Crystal record: Fe2SeS (Pmc21)

This crystal was built from TiSe (Pnma) by making a 1 + 1 superlattice of Se and S (010) planes, then replacing Ti by Fe.

Structure relaxed by PBEsol in the program GPAW. Also run on that structure: r2SCAN (VASP). Relaxed separately: the machine-learned potential MACE-MPA-0.

Computing times, on virtual CPUs of a shared server
Method | k-points | One run
PBEsol (GPAW) | 12×7×6 | 2.1 min on 4 CPUs
r2SCAN (VASP) | 12×7×6 | not given
MACE-MPA-0 | n/a | under 1 s on 1 CPU
One run is the wall time to compute the 8-atom cell from scratch, at fixed geometry with those k-points, plus any analysis of its bands, orbitals and charges, which differs between methods.

The density of states is a broadened average over interpolated bands, and can be 20% or more from the value at the Fermi level itself. The orbitals' densities at the program's own Fermi level add up to more than the PBEsol density of states. Two such values in three are over 10% too low, and some by half. The properties listed below are for a state with no moment on Fe. The formation energy's elemental references include the S8 molecule.

Orthorhombic, Pmc21 (No. 26), with a = 3.310 Å, b = 5.949 Å, c = 5.211 Å
Fe 2a (0, 0.035, 0.505), 2b (1/2, 0.416, 0.464)
S 2b (1/2, 0.132, 0.234)
Se 2a (0, 0.655, 0.298)

Property | Method and value
Formation energy (eV/atom) | PBEsol gives −0.312, MACE-MPA-0 gives −0.161
Volume per atom (Å³) | PBEsol gives 12.83, MACE-MPA-0 gives 13.68
Bulk modulus (GPa) | MACE-MPA-0 gives 56
Density of states at E_F (states/eV per atom) | PBEsol gives 0.55, r2SCAN gives 0.43
Shear modulus (GPa) | MACE-MPA-0 gives 36
Highest phonon at Γ (cm⁻¹) | MACE-MPA-0 gives 354

It has no band gap in PBEsol, and the states at the Fermi level are mainly Fe d. Local-orbital LDA in the program CP2K disagrees on the bulk modulus, giving 176 GPa.

At 0 K, local-orbital LDA in the program CP2K finds no imaginary vibration at the zone centre, though MACE-MPA-0 finds it unstable, with imaginary vibration in a supercell of 32 atoms (down to 110i cm⁻¹).